Crystal record: WRuAg2 (Ama2)

WRuAg2 was modelled from WRuIr2 (Ama2) by replacing Ir by Ag.

The geometry is from r2SCAN (our DFT code, 500 eV cutoff) under symmetry constraints. Values from PBEsol (our DFT code) follow a separate relaxation.

Computing times, on virtual CPUs of a shared AMD EPYC server
Method | k-points | One run
r2SCAN (our DFT code) | 8×7×7 | 80 s on 1 CPU
PBEsol (our DFT code) | 8×7×7 | 75 s on 1 CPU
mTASK (VASP) | 8×7×7 | not given
r2SCAN+D3(BJ)-ATM (our DFT code) | 8×7×7 | 1.7 min on 2 CPUs
HSE06 (our DFT code) | 7×6×6 | 72 s on 6 CPUs
HSE03+SOC (our DFT code) | 7×6×6 | 4.7 min on 16 CPUs
One run is the wall time to compute the 8-atom cell from scratch, at fixed geometry with those k-points, plus any analysis of its bands, orbitals and charges, which differs between methods.

The resistivity is only the part that phonons cause in a perfect, ordered crystal, by the Boltzmann equation with harmonic phonons and no thermal expansion. In tests, half of 74 compounds measured 1.1 to 2 times r2SCAN's value, or 1.2 to 2.1 times PBEsol's, in part from their defects. A quarter measured more, carbides often several times as much, and a few about a third less than was computed. Spin-orbit coupling is left out, and can matter with W: in tests with Ta, W, Re, Ir and Pt, leaving it out put the resistivity 4 to 36% low. The mean over directions is the inverse of the mean conductivity, and is near a polycrystal's value.

The crystal is orthorhombic (Ama2). Its primitive cell in extended XYZ format, in Å:
8
Lattice="4.5533 0 0 0 4.7759 2.9907 0 -4.7759 2.9907" pbc="T T T"
Ru 1.138 -0.919 4.648
Ru 3.415 0.919 4.648
W 1.138 -3.539 2.777
W 3.415 3.539 2.777
Ag 1.138 1.501 2.998
Ag 3.415 -1.501 2.998
Ag 1.138 -0.938 1.594
Ag 3.415 0.938 1.594

Property | Method and value
Formation energy (eV/atom) | r2SCAN gives 0.576, PBEsol gives 0.523
Volume per atom (Å³) | r2SCAN gives 16.26, PBEsol gives 15.70
Resistivity from phonons at 300 K (mean over directions), in μΩ cm | PBEsol gives 85.0
Bulk modulus (GPa) | PBEsol gives 155

It has no band gap in r2SCAN, and the states at the Fermi level are mainly W d and Ru d. It has none in HSE06 or HSE03+SOC either. The machine-learned potential SevenNet-l3i5 has no result, as it relaxes the crystal to another structure.

At 0 K, r2SCAN finds no imaginary vibration in a supercell of 96 atoms. In r2SCAN it is unstable against its elements.